Relaxed structures: Zr2RuC

One point defect at a time was put into Zr2RuC: C vacancy; Zr interstitial; Ru interstitial. The perfect cell has 32 atoms. Its lattice was held, and the atoms relaxed.

Zr2RuC (P63/mmc), relaxed in r2SCAN (VASP):
{"group": "P6_3/mmc", "cell": {"a": 3.255, "c": 13.622}, "sites": [["C", "2a", 0, 0, 0], ["Ru", "2d", "1/3", "2/3", 0.75], ["Zr", "4f", "1/3", "2/3", 0.0987]]}

A neutral C vacancy in Zr2RuC (P63/mmc), 32-atom cell, relaxed in r2SCAN (VASP):
{"group": "P-3m1", "cell": {"a": 6.511, "c": 13.622}, "sites": [["C", "1b", 0, 0, 0.5], ["C", "3e", 0, 0.5, 0], ["C", "3f", 0, 0.5, 0.5], ["Ru", "2d", "1/3", "2/3", 0.2451], ["Ru", "6i", 0.1649, 0.3298, 0.7505], ["Zr", "2d", "1/3", "2/3", 0.5988], ["Zr", "2d", "1/3", "2/3", 0.9028], ["Zr", "6i", 0.1663, 0.3325, 0.401], ["Zr", "6i", 0.1712, 0.3423, 0.1024]]}

A neutral C vacancy in Zr2RuC (P63/mmc), 32-atom cell, relaxed in PBEsol (Quantum ESPRESSO):
{"group": "P-3m1", "cell": {"a": 6.423, "c": 13.587}, "sites": [["C", "1b", 0, 0, 0.5], ["C", "3e", 0, 0.5, 0], ["C", "3f", 0, 0.5, 0.5], ["Ru", "2d", "1/3", "2/3", 0.2449], ["Ru", "6i", 0.1651, 0.3303, 0.7505], ["Zr", "2d", "1/3", "2/3", 0.5984], ["Zr", "2d", "1/3", "2/3", 0.9031], ["Zr", "6i", 0.1663, 0.3325, 0.4015], ["Zr", "6i", 0.1708, 0.3415, 0.1017]]}

A neutral Zr interstitial in Zr2RuC (P63/mmc), 32-atom cell, relaxed in r2SCAN (VASP) (doubtful: the cell's symmetry or starting geometry may have kept it from a lower structure):
{"group": "P-6m2", "cell": {"a": 6.511, "c": 13.622}, "sites": [["C", "2h", "1/3", "2/3", 0.2439], ["C", "6n", 0.3317, 0.1659, 0.2411], ["Ru", "1b", 0, 0, 0.5], ["Ru", "1e", "2/3", "1/3", 0], ["Ru", "3j", 0.1658, 0.3315, 0], ["Ru", "3k", 0.5412, 0.0825, 0.5], ["Zr", "1d", "1/3", "2/3", 0.5], ["Zr", "2g", 0, 0, 0.1439], ["Zr", "2i", "2/3", "1/3", 0.325], ["Zr", "6n", 0.0042, 0.5021, 0.1443], ["Zr", "6n", 0.1622, 0.3243, 0.3381]]}

A neutral Zr interstitial in Zr2RuC (P63/mmc), 32-atom cell, relaxed in PBEsol (Quantum ESPRESSO) (doubtful: the cell's symmetry or starting geometry may have kept it from a lower structure):
{"group": "P-6m2", "cell": {"a": 6.423, "c": 13.587}, "sites": [["C", "2g", 0, 0, 0.2442], ["C", "6n", 0.5012, 0.0024, 0.241], ["Ru", "1c", "1/3", "2/3", 0], ["Ru", "1f", "2/3", "1/3", 0.5], ["Ru", "3j", 0.3327, 0.1663, 0], ["Ru", "3k", 0.207, 0.4139, 0.5], ["Zr", "1b", 0, 0, 0.5], ["Zr", "2h", "1/3", "2/3", 0.3263], ["Zr", "2i", "2/3", "1/3", 0.1445], ["Zr", "6n", 0.1648, 0.3296, 0.1454], ["Zr", "6n", 0.342, 0.171, 0.3384]]}

A neutral Ru interstitial in Zr2RuC (P63/mmc), 32-atom cell, relaxed in r2SCAN (VASP) (doubtful: the cell's symmetry or starting geometry may have kept it from a lower structure):
{"group": "P-6m2", "cell": {"a": 6.511, "c": 13.622}, "sites": [["C", "2h", "1/3", "2/3", 0.2443], ["C", "6n", 0.3302, 0.1651, 0.2449], ["Ru", "1b", 0, 0, 0.5], ["Ru", "1d", "1/3", "2/3", 0.5], ["Ru", "1e", "2/3", "1/3", 0], ["Ru", "3j", 0.1641, 0.3282, 0], ["Ru", "3k", 0.5383, 0.0765, 0.5], ["Zr", "2g", 0, 0, 0.1466], ["Zr", "2i", "2/3", "1/3", 0.328], ["Zr", "6n", 0.0042, 0.5021, 0.1459], ["Zr", "6n", 0.1645, 0.3291, 0.3424]]}

A neutral Ru interstitial in Zr2RuC (P63/mmc), 32-atom cell, relaxed in PBEsol (Quantum ESPRESSO) (doubtful: the cell's symmetry or starting geometry may have kept it from a lower structure):
{"group": "P-6m2", "cell": {"a": 6.423, "c": 13.587}, "sites": [["C", "2h", "1/3", "2/3", 0.2443], ["C", "6n", 0.3299, 0.1649, 0.2441], ["Ru", "1b", 0, 0, 0.5], ["Ru", "1d", "1/3", "2/3", 0.5], ["Ru", "1e", "2/3", "1/3", 0], ["Ru", "3j", 0.1648, 0.3296, 0], ["Ru", "3k", 0.5384, 0.0767, 0.5], ["Zr", "2g", 0, 0, 0.147], ["Zr", "2i", "2/3", "1/3", 0.3286], ["Zr", "6n", 0.0036, 0.5018, 0.1469], ["Zr", "6n", 0.1647, 0.3294, 0.3424]]}
